Relaxed structures: Hg5S3Te2

One point defect at a time was put into Hg5S3Te2: S vacancy (site 2 of 3); Hg vacancy (site 5 of 5). The perfect cell has 30 atoms. Its lattice was held, and the atoms relaxed.

Hg5S3Te2 (Cm), relaxed in r2SCAN:
{"group": "Cm", "cell": {"a": 7.57, "b": 4.37, "c": 18.122, "beta": 98.0}, "sites": [["Hg", "2a", 0.0059, 0, 0.0172], ["Hg", "2a", 0.2326, 0.5, 0.1994], ["Hg", "2a", 0.2641, 0, 0.793], ["Hg", "2a", 0.3691, 0.5, 0.6092], ["Hg", "2a", 0.4625, 0, 0.3845], ["S", "2a", 0.0527, 0, 0.1586], ["S", "2a", 0.282, 0.5, 0.343], ["S", "2a", 0.4166, 0.5, 0.7506], ["Te", "2a", 0.0138, 0.5, 0.5432], ["Te", "2a", 0.3173, 0, 0.9512]]}

Hg5S3Te2 (Cm), relaxed in PBE:
{"group": "Cm", "cell": {"a": 7.654, "b": 4.419, "c": 18.342, "beta": 98.0}, "sites": [["Hg", "2a", 0.0058, 0, 0.0169], ["Hg", "2a", 0.2329, 0.5, 0.1999], ["Hg", "2a", 0.2644, 0, 0.7933], ["Hg", "2a", 0.3695, 0.5, 0.6092], ["Hg", "2a", 0.4621, 0, 0.3852], ["S", "2a", 0.0525, 0, 0.1578], ["S", "2a", 0.2815, 0.5, 0.3429], ["S", "2a", 0.4166, 0.5, 0.7501], ["Te", "2a", 0.0142, 0.5, 0.5435], ["Te", "2a", 0.3172, 0, 0.9511]]}

A neutral S vacancy (site 2 of 3) in Hg5S3Te2 (Cm), 30-atom cell, relaxed in r2SCAN:
29
Lattice="-6.5554 -3.7848 0 -6.5554 3.7848 0 2.1851 -1.2616 -17.9451" pbc="T T T"
Hg -2.158 -1.353 -17.8
Hg -6.637 -1.44 -17.611
Hg -4.336 2.416 -17.505
S -2.206 -1.425 -15.173
S -6.549 -1.428 -15.057
S -4.369 2.397 -14.982
Hg -4.365 -0.125 -14.672
Hg -0.158 -0.206 -14.192
Hg -8.639 -0.129 -14.196
S -6.41 -3.867 -11.694
S -8.888 -0.07 -11.684
Hg -4.362 -0.288 -11.602
Hg -8.065 -2.254 -10.794
Hg -7.222 1.524 -10.768
Te -4.359 -2.498 -8.52
Te -2.404 1.11 -8.162
Te -6.322 1.106 -8.148
Hg -8.721 -0.022 -7.308
Hg -0.007 -0.016 -7.325
Hg -4.359 -0.768 -6.509
S -6.562 -3.779 -4.629
S -8.723 0.02 -4.616
S -4.368 -0.003 -4.233
Hg -10.913 -1.101 -3.875
Hg -6.715 -1.351 -3.672
Hg -2.036 -1.314 -3.655
Te -4.422 2.456 -0.958
Te -6.597 -1.401 -0.839
Te -8.67 2.38 -0.827

A neutral S vacancy (site 2 of 3) in Hg5S3Te2 (Cm), 30-atom cell, relaxed in PBE:
29
Lattice="-6.6289 -3.8272 0 -6.6289 3.8272 0 2.2096 -1.2757 -18.1638" pbc="T T T"
Hg -6.695 -1.428 -17.878
Hg -2.179 -1.397 -17.949
Hg -4.4 2.469 -17.762
S -6.622 -1.449 -15.284
S -2.231 -1.448 -15.327
S -4.42 2.41 -15.206
Hg -4.422 -0.131 -14.88
Hg -8.74 -0.164 -14.373
Hg -0.13 -0.189 -14.375
S -8.967 -0.13 -11.837
S 0.127 -0.134 -11.843
Hg -4.423 -0.46 -11.735
Hg -8.141 -2.326 -10.915
Hg -7.322 1.499 -10.909
Te -4.408 -2.556 -8.601
Te -6.463 1.188 -8.23
Te -2.363 1.193 -8.23
Hg -6.602 -3.785 -7.296
Hg -8.851 0.042 -7.28
Hg -4.41 -0.549 -6.789
S -8.83 -0.002 -4.619
S 0 -0.014 -4.631
S -4.419 -0.013 -4.386
Hg -11.037 -1.164 -3.839
Hg -6.72 -1.357 -3.746
Hg -2.13 -1.324 -3.735
Te -6.653 -1.396 -0.867
Te -8.78 2.43 -0.861
Te -4.471 2.454 -0.926

A neutral Hg vacancy (site 5 of 5) in Hg5S3Te2 (Cm), 30-atom cell, relaxed in r2SCAN:
29
Lattice="-6.5554 -3.7848 0 -6.5554 3.7848 0 2.1851 -1.2616 -17.9451" pbc="T T T"
Hg -6.554 -1.266 -17.752
Hg -2.18 -1.261 -17.752
S -4.374 2.526 -15.349
S -6.555 -1.265 -15.159
S -2.182 -1.26 -15.159
Hg -8.849 -0.062 -14.517
Hg 0.109 -0.063 -14.489
Hg -4.37 0.125 -14.517
S -8.729 -0.001 -11.858
S -4.364 -0.009 -11.858
S 0.001 0 -11.829
Hg -4.356 -2.531 -11.147
Hg -6.541 1.253 -11.147
Hg -2.195 1.268 -11.147
Te -4.333 -2.499 -8.196
Te -6.557 1.217 -8.196
Te -2.233 1.289 -8.196
Hg -0.007 0.004 -7.068
Hg -8.741 0.004 -6.865
Hg -4.374 -0.001 -6.865
S -0.005 0.003 -4.518
S -8.744 0.003 -4.343
S -4.375 0.002 -4.343
Hg -6.559 -1.31 -3.518
Hg -2.145 -1.234 -3.518
Hg -4.421 2.552 -3.525
Te -6.551 -1.668 -0.72
Te -1.831 -1.062 -0.72
Te -4.72 2.725 -0.722

A neutral Hg vacancy (site 5 of 5) in Hg5S3Te2 (Cm), 30-atom cell, relaxed in PBE:
29
Lattice="-6.6289 -3.8272 0 -6.6289 3.8272 0 2.2096 -1.2757 -18.1638" pbc="T T T"
Hg -6.628 -1.28 -17.966
Hg -2.205 -1.275 -17.966
S -4.423 2.554 -15.529
S -6.629 -1.279 -15.357
S -2.207 -1.275 -15.357
Hg -8.95 -0.063 -14.676
Hg 0.111 -0.064 -14.651
Hg -4.42 0.128 -14.676
S -8.828 -0.002 -11.999
S -4.412 -0.009 -11.999
S 0.001 -0.001 -11.972
Hg -4.405 -2.558 -11.259
Hg -6.616 1.267 -11.259
Hg -2.219 1.281 -11.26
Te -4.381 -2.527 -8.288
Te -6.63 1.23 -8.288
Te -2.26 1.305 -8.288
Hg -0.008 0.005 -7.161
Hg -8.838 0.004 -6.95
Hg -4.423 -0.002 -6.95
S -0.005 0.003 -4.589
S -8.842 0.003 -4.405
S -4.424 0.001 -4.405
Hg -6.632 -1.331 -3.574
Hg -2.164 -1.245 -3.574
Hg -4.475 2.584 -3.581
Te -6.625 -1.714 -0.748
Te -1.828 -1.06 -0.748
Te -4.796 2.769 -0.75
